In2AlGaS4 (I-42m)

This crystal was derived from InGaTe2 (I4/mcm) by replacing 50% of the Ga by Al in an ordered pattern, then replacing Te by S.

How was it computed?
The geometry is from r2SCAN (our DFT code, 500 eV cutoff) under symmetry constraints. Values from the hybrid HSE06 (our DFT code), PBEsol (our DFT code) and the machine-learned potential PET-MAD-S 1.6 follow a separate relaxation.

Computing times, on virtual CPUs of a shared AMD EPYC server
Method | k-points | One run
r2SCAN (our DFT code) | 7×7×7 | 81 s on 1 CPU
PBEsol (our DFT code) | 7×7×7 | 36 s on 1 CPU
rSCAN (VASP) | 7×7×7 | not given
HSE06 (our DFT code) | 7×7×7 | 63 s on 8 CPUs
PET-MAD-S 1.6 | n/a | under 1 s on 1 CPU
One run is the wall time to compute the 8-atom cell from scratch, at fixed geometry with those k-points, plus any analysis of its bands, orbitals and charges, which differs between methods.

A machine-learned potential finds that this structure, once disturbed, distorts and gains at least 43 meV per atom. The formation energy's elemental references include the S8 molecule.

What does the calculation predict?
Property | r2SCAN | HSE06 | PBEsol | PET-MAD-S 1.6
Band gap (eV) | 0.17 | 0.47 | 0.00 | n/a
Formation energy (eV/atom) | −0.807 | −0.745 | −0.671 | −0.814
Volume per atom (Å³) | 23.39 | 23.63 | 22.22 | 23.49
Harmonic-mean electron mass (m_e) | n/a | 0.192 | n/a | n/a
Harmonic-mean hole mass (m_e) | n/a | 0.46 | n/a | n/a
Highest TO phonon at Γ (cm⁻¹) | 458 | 459 | 446 | 460

What is known of its stability?
At 0 K, r2SCAN finds it unstable, with imaginary vibration at the zone centre (down to 65i cm⁻¹).

Where are the atoms?
The crystal is tetragonal (I-42m). Its primitive cell in fractional coordinates:
a, b, c = 6.334, 6.334, 6.334 Å; α, β, γ = 103.11°, 103.11°, 123.12°
Al 0.25 0.75 0.5
Ga 0.75 0.25 0.5
In 0.75 0.75 0
In 0.25 0.25 0
S 0.1573 0.6573 0.8084
S 0.8489 0.3489 0.1916
S 0.6511 0.8427 0.5
S 0.3427 0.1511 0.5

Al has 4 S at 2.27 Å; Ga has 4 S at 2.30 Å.